Rb2MnI5Br (I4mm)

Rb2MnI5Br was derived from Rb2MnCl5Br (I4mm) by replacing Cl by I.

Method
Our DFT code relaxed the cell in r2SCAN, with our DFT code's soft PAW datasets, plane waves to 500 eV, Gaussian smearing of 0.1 eV. That geometry also served for the hybrid HSE06 (VASP).

Computing times, on virtual CPUs of a shared AMD EPYC server
Method | k-points | One run
r2SCAN (our DFT code) | 6×6×6 | 2 min on 2 CPUs
r2SCAN+rVV10 (our DFT code) | 6×6×6 | 2.8 min on 2 CPUs
HSE06 (VASP) | 6×6×6 | not given
PBEsol+DMFT (w2dynamics) | 6×6×6 | not given
One run is the wall time to compute the 9-atom cell from scratch, at fixed geometry with those k-points, plus any analysis of its bands, orbitals and charges, which differs between methods. HSE06 (VASP) takes its exact exchange from every second k-point along each axis. DMFT's k-points and times are for primitive cells, which can have fewer atoms, and one run covers its bands and all the iterations of its loop.

r2SCAN tends to overstate a metal's moments. The formation energy's elemental references include the Br2 molecule, the I2 molecule and antiferromagnetic fcc Mn. HSE06 tends to make a metal's bands too wide and its moments too large, so a GGA is often nearer to measurement. The density of states is a broadened average over interpolated bands, and can be 20% or more from the value at the Fermi level itself. Bulk Rb2MnI5Br was computed with parallel spins. At its relaxed geometry under PBEsol, the lower of two antiparallel starts ends within 15 meV per magnetic atom, so the true order is left open.

Structure
The crystal is tetragonal (I4mm). Its primitive cell in JSON:
{"lattice_angstrom": [[-3.9581, 3.9581, 5.6214], [3.9581, -3.9581, 5.6214], [3.9581, 3.9581, -5.6214]], "species": ["I", "I", "I", "I", "I", "Mn", "Br", "Rb", "Rb"], "fractional": [[0.9843, 0.9843, 0.0], [0.9915, 0.5041, 0.0], [0.9915, 0.9915, 0.4875], [0.5041, 0.9915, 0.0], [0.5041, 0.5041, 0.5125], [0.743, 0.743, 0.0], [0.5233, 0.5233, 0.0], [0.4987, 0.9987, 0.5], [0.9987, 0.4987, 0.5]]}

Properties
Property | r2SCAN | HSE06
Formation energy (eV/atom) | −1.238 | n/a
Spin moment per atom (μB) | 0.34 | 0.33
Volume per atom (Å³) | 39.14 | n/a
Density of states at E_F (states/eV per atom) | 0.31 | 0.16

It has no band gap in r2SCAN, and the states at the Fermi level are mainly I p. It has none in HSE06 either. PBEsol+U in the program VASP disagrees on the density of states at E_F, giving 0.54 states/eV per atom. Dynamical mean-field theory (PBEsol+DMFT in w2dynamics; U = 6.8 eV and J = 0.76 eV on Mn d; a static U of 3 eV on Br p and 3 eV on I p) describes the paramagnet at 600 K. Such results depend on U and J, and a gap is typically 0.6 eV off. The paramagnet is an insulator, whose states are 1% Mn d just below the gap and 24% just above. It has a gap of about 0.4 eV and unscreened d moments of up to 3.7 μB.

Stability
At 0 K, r2SCAN finds a vibration that is very soft or unstable.